Relaxed structures: Zr6CN3

One point defect at a time was put into Zr6CN3: N vacancy (site 1 of 3); N vacancy (site 2 of 3). The perfect cell has 30 atoms. Its lattice was held, and the atoms relaxed.

A neutral N vacancy (site 1 of 3) in Zr6CN3 (R3), 30-atom cell, relaxed in PBE (GPAW):
29
Lattice="-5.6706 0 0 -2.8353 4.9109 0 0 0 -15.797" pbc="T T T"
N -5.671 3.274 -15.706
Zr -3.759 0.034 -14.47
Zr -0.985 1.638 -14.47
Zr -3.762 3.239 -14.47
N 0 0 -13.236
N -2.835 1.637 -13.079
Zr -1.83 0.022 -11.836
Zr -4.736 1.574 -11.836
Zr -1.939 3.315 -11.836
C -5.671 3.274 -10.63
N 0 0 -10.43
Zr -6.594 1.673 -9.221
Zr -3.822 3.274 -9.221
Zr -6.595 4.875 -9.221
N -2.835 1.637 -7.982
N -5.671 3.274 -7.817
Zr -1.933 0.041 -6.592
Zr -4.669 1.653 -6.592
Zr -1.904 3.217 -6.592
C 0 0 -5.281
N -2.835 1.637 -5.196
Zr -6.617 1.655 -4.005
Zr -3.795 3.263 -4.005
Zr -6.599 4.903 -4.005
N -5.671 3.274 -2.724
Zr -4.736 1.722 -1.293
Zr -7.482 3.241 -1.293
Zr -4.794 4.859 -1.293
C -2.835 1.637 -0.079
